TiBi4 (C2/c)

The starting structure is a calculated one from the Alexandria database (agm005545371).

How was it computed?
r2SCAN: meta-GGA DFT (our DFT code), gave the structure
HSE06: hybrid DFT (our DFT code), at the r2SCAN geometry
PBEsol: plane-wave DFT (our DFT code), relaxed for itself
PET-MAD-S 1.6: machine-learned potential, relaxed for itself

Computing times, on virtual CPUs of a shared AMD EPYC server
Method | k-points | One run
r2SCAN (our DFT code) | 5×5×7 | 74 s on 2 CPUs
r2SCAN (VASP) | 5×5×7 | not given
PBEsol (our DFT code) | 5×5×7 | 82 s on 1 CPU
r2SCAN+SOC (our DFT code) | 5×5×7 | 71 s on 6 CPUs
r2SCAN-L (VASP) | 5×5×7 | not given
HSE06 (our DFT code) | 5×5×7 | 82 s on 8 CPUs
HISS (our DFT code) | 5×5×7 | 80 s on 8 CPUs
PET-MAD-S 1.6 | n/a | under 1 s on 1 CPU
One run is the wall time to compute the 10-atom cell from scratch, at fixed geometry with those k-points, plus any analysis of its bands, orbitals and charges, which differs between methods.

To within 0.02 Å, the relaxed crystal has the higher symmetry Ibam. In a test of crystals so near a higher symmetry, about one in twenty had stopped over 1 meV per atom short of its minimum. HSE06 tends to make a metal's bands too wide and its moments too large, so a GGA is often nearer to measurement. The density of states is a broadened average over interpolated bands, and can be 20% or more from the value at the Fermi level itself.

Where are the atoms?
Monoclinic, C2/c (No. 15), with a = 9.427 Å, b = 13.495 Å, c = 5.849 Å, β = 128.3°
Ti 4e (0, 0.0002, 3/4)
Bi 8f (0.155, 0.1669, 0.155), 8f (0.175, 0.4199, 0.175)

What is known of its stability?
At 0 K, PBEsol finds it unstable against strain.

What does the calculation predict?
Method | Formation energy (eV/atom) | Volume per atom (Å³) | Density of states at E_F (states/eV per atom) | Highest phonon at Γ (cm⁻¹)
r2SCAN | −0.022 | 29.20 | 0.61 | n/a
HSE06 | n/a | n/a | 0.49 | n/a
PBEsol | −0.085 | 27.84 | 0.65 | 241
PET-MAD-S 1.6 | −0.012 | 29.01 | n/a | 239

It has no band gap in r2SCAN, and the states at the Fermi level are mainly Bi p and Ti d. It has none in HSE06 or HISS either.